Relaxed structures: Mo6InSe8

In Mo6InSe8, one Se atom in 16 (3-fold site) was replaced by B, S or Br. All runs used one cell of 30 atoms, in which the atoms and the lattice relaxed.

Mo6InSe8 (R-3), relaxed in PBEsol (Quantum ESPRESSO):
{"group": "R-3", "cell": {"a": 9.42, "c": 11.907}, "sites": [["In", "3a", 0, 0, 0], ["Mo", "18f", 0.0153, 0.1708, 0.4054], ["Se", "6c", 0, 0, 0.2406], ["Se", "18f", 0.0007, 0.3689, 0.2492]]}

B substituting for Se (3-fold site) in Mo6InSe8 (R-3), 1 in 16, relaxed in PBEsol (Quantum ESPRESSO):
{"group": "R3", "cell": {"a": 9.479, "c": 23.308}, "sites": [["B", "3a", 0, 0, 0.1395], ["In", "3a", 0, 0, 0.0348], ["In", "3a", 0, 0, 0.4975], ["Mo", "9b", 0.0149, 0.1679, 0.7973], ["Mo", "9b", 0.0157, 0.1694, 0.2946], ["Mo", "9b", 0.1703, 0.154, 0.7005], ["Mo", "9b", 0.1748, 0.6858, 0.8648], ["Se", "3a", 0, 0, 0.3783], ["Se", "3a", 0, 0, 0.6167], ["Se", "3a", 0, 0, 0.8837], ["Se", "9b", 0.0007, 0.3733, 0.8725], ["Se", "9b", 0.0031, 0.3709, 0.3736], ["Se", "9b", 0.0351, 0.7, 0.4562], ["Se", "9b", 0.038, 0.7032, 0.9571]]}

S substituting for Se (3-fold site) in Mo6InSe8 (R-3), 1 in 16, relaxed in PBEsol (Quantum ESPRESSO):
{"group": "R3", "cell": {"a": 9.418, "c": 23.634}, "sites": [["In", "3a", 0, 0, 0.5005], ["In", "3a", 0, 0, 0.9927], ["Mo", "9b", 0.0155, 0.8455, 0.7986], ["Mo", "9b", 0.0157, 0.8445, 0.2981], ["Mo", "9b", 0.1706, 0.0155, 0.2024], ["Mo", "9b", 0.1716, 0.0158, 0.703], ["S", "3a", 0, 0, 0.8753], ["Se", "3a", 0, 0, 0.1188], ["Se", "3a", 0, 0, 0.3809], ["Se", "3a", 0, 0, 0.6202], ["Se", "9b", 0, 0.3693, 0.1254], ["Se", "9b", 0.0006, 0.6312, 0.8756], ["Se", "9b", 0.0009, 0.6309, 0.3759], ["Se", "9b", 0.0358, 0.3335, 0.9581]]}

Br substituting for Se (3-fold site) in Mo6InSe8 (R-3), 1 in 16, relaxed in PBEsol (Quantum ESPRESSO):
{"group": "R3", "cell": {"a": 9.44, "c": 23.895}, "sites": [["Br", "3a", 0, 0, 0.8805], ["In", "3a", 0, 0, 0.0056], ["In", "3a", 0, 0, 0.5], ["Mo", "9b", 0.0138, 0.844, 0.7955], ["Mo", "9b", 0.0153, 0.8452, 0.2966], ["Mo", "9b", 0.1702, 0.014, 0.703], ["Mo", "9b", 0.1708, 0.015, 0.2031], ["Se", "3a", 0, 0, 0.1214], ["Se", "3a", 0, 0, 0.379], ["Se", "3a", 0, 0, 0.6208], ["Se", "9b", 0.0007, 0.6298, 0.8742], ["Se", "9b", 0.0009, 0.6323, 0.3754], ["Se", "9b", 0.0353, 0.3346, 0.958], ["Se", "9b", 0.0362, 0.3347, 0.4584]]}
